Relaxed structures: Bi3Te2S

In Bi3Te2S, every S atom was replaced by O or Se. Each began in the structure of Bi3Te2S, and the atoms and the lattice relaxed within its symmetry.

Bi3Te2S (P-3m1), relaxed in PBE+D3(BJ):
{"group": "P-3m1", "cell": {"a": 4.318, "c": 23.241}, "sites": [["Bi", "2c", 0, 0, 0.1019], ["Bi", "2d", "1/3", "2/3", 0.2787], ["Bi", "2d", "1/3", "2/3", 0.5372], ["S", "2d", "1/3", "2/3", 0.0489], ["Te", "2c", 0, 0, 0.3558], ["Te", "2d", "1/3", "2/3", 0.8087]]}

Bi3Te2O (P-3m1), relaxed in PBE+D3(BJ):
{"group": "P-3m1", "cell": {"a": 4.078, "c": 23.099}, "sites": [["Bi", "2c", 0, 0, 0.0677], ["Bi", "2d", "1/3", "2/3", 0.2634], ["Bi", "2d", "1/3", "2/3", 0.5448], ["O", "2d", "1/3", "2/3", 0.0565], ["Te", "2c", 0, 0, 0.3531], ["Te", "2d", "1/3", "2/3", 0.8216]]}

Bi3Te2Se (P-3m1), relaxed in PBE+D3(BJ):
{"group": "P-3m1", "cell": {"a": 4.357, "c": 23.453}, "sites": [["Bi", "2c", 0, 0, 0.1097], ["Bi", "2d", "1/3", "2/3", 0.2832], ["Bi", "2d", "1/3", "2/3", 0.5365], ["Se", "2d", "1/3", "2/3", 0.0485], ["Te", "2c", 0, 0, 0.3586], ["Te", "2d", "1/3", "2/3", 0.8027]]}
